Relaxed structures: MgZnSe2

One point defect at a time was put into MgZnSe2: Se vacancy (next to 3 Mg and 1 Zn); Zn interstitial. The perfect cell has 28 atoms. Its lattice was held, and the atoms relaxed.

A neutral Se vacancy (next to 3 Mg and 1 Zn) in MgZnSe2 (R3m), 28-atom cell, relaxed in PBEsol:
{"group": "R3", "cell": {"a": 10.799, "c": 20.131}, "sites": [["Mg", "3a", 0, 0, 0.1435], ["Mg", "9b", 0.0516, 0.237, 0.8065], ["Mg", "9b", 0.1638, 0.7091, 0.151], ["Se", "3a", 0, 0, 0.0151], ["Se", "9b", 0.0458, 0.229, 0.6765], ["Se", "9b", 0.0506, 0.2436, 0.188], ["Se", "9b", 0.1418, 0.7195, 0.5222], ["Se", "9b", 0.145, 0.7125, 0.0196], ["Zn", "3a", 0, 0, 0.6135], ["Zn", "9b", 0.0452, 0.2379, 0.3103], ["Zn", "9b", 0.1415, 0.7148, 0.6447]]}

A neutral Zn interstitial in MgZnSe2 (R3m), 28-atom cell, relaxed in PBEsol:
{"group": "R3", "cell": {"a": 10.799, "c": 20.131}, "sites": [["Mg", "3a", 0, 0, 0.2835], ["Mg", "9b", 0.0539, 0.2448, 0.9539], ["Mg", "9b", 0.1497, 0.7133, 0.2856], ["Se", "3a", 0, 0, 0.1554], ["Se", "3a", 0, 0, 0.6784], ["Se", "9b", 0.0436, 0.2405, 0.8272], ["Se", "9b", 0.0521, 0.2377, 0.3317], ["Se", "9b", 0.1307, 0.7203, 0.1542], ["Se", "9b", 0.1458, 0.7204, 0.6608], ["Zn", "3a", 0, 0, 0.5333], ["Zn", "3a", 0, 0, 0.7973], ["Zn", "9b", 0.0513, 0.239, 0.4524], ["Zn", "9b", 0.1572, 0.7291, 0.781]]}
